Computed properties of NiHgAl4 (R-3m)

The starting structure is that of AuGa2 (Fm-3m), with Ga replaced by Al and Au replaced by equal parts of Ni and Hg in one ordered arrangement.

How was it computed?
We optimised the atoms and lattice with plane-wave PBEsol in VASP, keeping the symmetry. For comparison we relaxed it with the machine-learned potential MACE-MPA-0.

Computing times, on virtual CPUs of a shared server
Method | k-points | One run
PBEsol (VASP) | 11×11×11 | 2.6 min on 2 CPUs
MACE-MPA-0 | n/a | under 1 s on 1 CPU
One run is the wall time to compute the 6-atom cell from scratch, at fixed geometry with those k-points, plus any analysis of its bands, orbitals and charges, which differs between methods.

The density of states is a broadened average over interpolated bands, and can be 20% or more from the value at the Fermi level itself. The properties listed below are for a state with no moment on Ni.

What does the calculation predict?
Formation energy (eV/atom): PBEsol gives −0.238, MACE-MPA-0 gives −0.186
Volume per atom (Å³): PBEsol gives 17.29, MACE-MPA-0 gives 17.70
Bulk modulus (GPa): MACE-MPA-0 gives 82
Density of states at E_F (states/eV per atom): PBEsol gives 0.32

It has no band gap in PBEsol.

What is known of its stability?
At 0 K, MACE-MPA-0 finds no imaginary vibration in a supercell of 24 atoms.

Where are the atoms?
The crystal is trigonal, R-3m (No. 166, hexagonal axes), with a = 4.134 Å, c = 21.032 Å. Its sites are Al 6c (0, 0, 0.3652), 6c (0, 0, 0.1106); Ni 3a (0, 0, 0); Hg 3b (0, 0, 1/2).